Relaxed structures: In2Ga3AlAs6

One point defect at a time was put into In2Ga3AlAs6: In-on-Al antisite; In-on-Ga antisite (site 2 of 2). The perfect cell has 48 atoms. Its lattice was held, and the atoms relaxed.

In2Ga3AlAs6 (Pmm2), relaxed in HSE06:
{"group": "Pmm2", "cell": {"a": 4.113, "b": 12.352, "c": 5.83}, "sites": [["Al", "1a", 0, 0, 0.4973], ["As", "1b", 0, 0.5, 0.2365], ["As", "1c", 0.5, 0, 0.7386], ["As", "2g", 0, 0.1565, 0.2381], ["As", "2h", 0.5, 0.3308, 0.7751], ["Ga", "1d", 0.5, 0.5, 0.0025], ["Ga", "2h", 0.5, 0.1604, 0.9987], ["In", "2g", 0, 0.3289, 0.5007]]}

A neutral In-on-Al antisite in In2Ga3AlAs6 (Pmm2), 48-atom cell, relaxed in HSE06:
{"group": "Amm2", "cell": {"a": 12.352, "b": 16.454, "c": 11.661}, "sites": [["Al", "2a", 0, 0, 0.2515], ["Al", "4d", 0, 0.2485, 0.2509], ["As", "2b", 0.5, 0, 0.3813], ["As", "2b", 0.5, 0, 0.8825], ["As", "4c", 0.1563, 0, 0.381], ["As", "4c", 0.1647, 0, 0.888], ["As", "4d", 0, 0.1242, 0.1308], ["As", "4d", 0, 0.1317, 0.6231], ["As", "4e", 0.5, 0.2494, 0.8832], ["As", "8f", 0.1573, 0.2487, 0.8793], ["As", "8f", 0.331, 0.1247, 0.6117], ["As", "8f", 0.3319, 0.1257, 0.1147], ["Ga", "4e", 0.5, 0.1247, 0.4983], ["Ga", "4e", 0.5, 0.1247, 0.9999], ["Ga", "8f", 0.1618, 0.1264, 0.4978], ["Ga", "8f", 0.1621, 0.1258, 0.0031], ["In", "2a", 0, 0, 0.7498], ["In", "4c", 0.3286, 0, 0.2501], ["In", "4c", 0.3305, 0, 0.7494], ["In", "8f", 0.3303, 0.2487, 0.7499]]}

A neutral In-on-Al antisite in In2Ga3AlAs6 (Pmm2), 48-atom cell, relaxed in PBEsol:
{"group": "Amm2", "cell": {"a": 12.311, "b": 16.401, "c": 11.607}, "sites": [["Al", "2a", 0, 0, 0.2511], ["Al", "4d", 0, 0.2485, 0.2507], ["As", "2b", 0.5, 0, 0.3814], ["As", "2b", 0.5, 0, 0.8827], ["As", "4c", 0.1563, 0, 0.3815], ["As", "4c", 0.1647, 0, 0.8884], ["As", "4d", 0, 0.1242, 0.1303], ["As", "4d", 0, 0.1316, 0.6227], ["As", "4e", 0.5, 0.2494, 0.8836], ["As", "8f", 0.1574, 0.2486, 0.8797], ["As", "8f", 0.3309, 0.1246, 0.6113], ["As", "8f", 0.3319, 0.1257, 0.1144], ["Ga", "4e", 0.5, 0.1246, 0.4983], ["Ga", "4e", 0.5, 0.1246, 0], ["Ga", "8f", 0.1619, 0.1264, 0.4978], ["Ga", "8f", 0.1621, 0.1258, 0.0031], ["In", "2a", 0, 0, 0.7497], ["In", "4c", 0.3284, 0, 0.2502], ["In", "4c", 0.3304, 0, 0.7494], ["In", "8f", 0.3304, 0.2487, 0.75]]}

A neutral In-on-Al antisite in In2Ga3AlAs6 (Pmm2), 48-atom cell, relaxed in r2SCAN:
{"group": "Amm2", "cell": {"a": 12.328, "b": 16.434, "c": 11.649}, "sites": [["Al", "2a", 0, 0, 0.2514], ["Al", "4d", 0, 0.2485, 0.2508], ["As", "2b", 0.5, 0, 0.3817], ["As", "2b", 0.5, 0, 0.8829], ["As", "4c", 0.1561, 0, 0.3813], ["As", "4c", 0.1646, 0, 0.8885], ["As", "4d", 0, 0.1242, 0.1308], ["As", "4d", 0, 0.1318, 0.6229], ["As", "4e", 0.5, 0.2494, 0.8836], ["As", "8f", 0.1571, 0.2486, 0.8796], ["As", "8f", 0.3309, 0.1247, 0.6112], ["As", "8f", 0.3319, 0.1258, 0.1143], ["Ga", "4e", 0.5, 0.1247, 0.4983], ["Ga", "4e", 0.5, 0.1247, 0.9999], ["Ga", "8f", 0.1618, 0.1264, 0.4977], ["Ga", "8f", 0.162, 0.1258, 0.0032], ["In", "2a", 0, 0, 0.7496], ["In", "4c", 0.3286, 0, 0.2501], ["In", "4c", 0.3304, 0, 0.7493], ["In", "8f", 0.3303, 0.2487, 0.7499]]}

A neutral In-on-Ga antisite (site 2 of 2) in In2Ga3AlAs6 (Pmm2), 48-atom cell, relaxed in HSE06:
{"group": "Amm2", "cell": {"a": 12.352, "b": 16.454, "c": 11.661}, "sites": [["Al", "4d", 0, 0.1249, 0.3773], ["Al", "4d", 0, 0.1249, 0.8759], ["As", "2a", 0, 0, 0.2566], ["As", "2a", 0, 0, 0.7556], ["As", "4c", 0.322, 0, 0.2438], ["As", "4c", 0.3309, 0, 0.7377], ["As", "4d", 0, 0.2494, 0.2566], ["As", "4e", 0.5, 0.1237, 0.5063], ["As", "4e", 0.5, 0.1319, 0.9996], ["As", "8f", 0.1555, 0.1256, 0.5078], ["As", "8f", 0.156, 0.1246, 0.0055], ["As", "8f", 0.3302, 0.249, 0.2358], ["Ga", "2b", 0.5, 0, 0.624], ["Ga", "4c", 0.1579, 0, 0.1259], ["Ga", "4c", 0.1605, 0, 0.6261], ["Ga", "4e", 0.5, 0.2479, 0.6229], ["Ga", "8f", 0.1593, 0.249, 0.1258], ["In", "2b", 0.5, 0, 0.1237], ["In", "8f", 0.3271, 0.1262, 0.8724], ["In", "8f", 0.3272, 0.1262, 0.3768]]}

A neutral In-on-Ga antisite (site 2 of 2) in In2Ga3AlAs6 (Pmm2), 48-atom cell, relaxed in PBEsol:
{"group": "Amm2", "cell": {"a": 12.311, "b": 16.401, "c": 11.607}, "sites": [["Al", "4d", 0, 0.1248, 0.3771], ["Al", "4d", 0, 0.1249, 0.8756], ["As", "2a", 0, 0, 0.2563], ["As", "2a", 0, 0, 0.7551], ["As", "4c", 0.3217, 0, 0.2438], ["As", "4c", 0.3309, 0, 0.7375], ["As", "4d", 0, 0.2494, 0.2564], ["As", "4e", 0.5, 0.1236, 0.5065], ["As", "4e", 0.5, 0.1322, 0.9996], ["As", "8f", 0.1555, 0.1257, 0.5083], ["As", "8f", 0.156, 0.1246, 0.0059], ["As", "8f", 0.3301, 0.249, 0.2353], ["Ga", "2b", 0.5, 0, 0.6241], ["Ga", "4c", 0.1579, 0, 0.1258], ["Ga", "4c", 0.1607, 0, 0.6261], ["Ga", "4e", 0.5, 0.2478, 0.623], ["Ga", "8f", 0.1592, 0.2489, 0.1257], ["In", "2b", 0.5, 0, 0.1237], ["In", "8f", 0.3269, 0.1263, 0.8723], ["In", "8f", 0.3271, 0.1264, 0.377]]}

A neutral In-on-Ga antisite (site 2 of 2) in In2Ga3AlAs6 (Pmm2), 48-atom cell, relaxed in r2SCAN:
{"group": "Amm2", "cell": {"a": 12.328, "b": 16.434, "c": 11.649}, "sites": [["Al", "4d", 0, 0.1249, 0.3773], ["Al", "4d", 0, 0.1249, 0.8759], ["As", "2a", 0, 0, 0.2566], ["As", "2a", 0, 0, 0.7556], ["As", "4c", 0.3215, 0, 0.2436], ["As", "4c", 0.3309, 0, 0.7373], ["As", "4d", 0, 0.2494, 0.2567], ["As", "4e", 0.5, 0.1236, 0.5066], ["As", "4e", 0.5, 0.1323, 0.9997], ["As", "8f", 0.1552, 0.1257, 0.5082], ["As", "8f", 0.1558, 0.1246, 0.0058], ["As", "8f", 0.3301, 0.249, 0.2352], ["Ga", "2b", 0.5, 0, 0.6239], ["Ga", "4c", 0.1577, 0, 0.1259], ["Ga", "4c", 0.1605, 0, 0.6261], ["Ga", "4e", 0.5, 0.2477, 0.6228], ["Ga", "8f", 0.1592, 0.249, 0.1257], ["In", "2b", 0.5, 0, 0.1236], ["In", "8f", 0.3269, 0.1263, 0.8723], ["In", "8f", 0.3271, 0.1263, 0.3769]]}
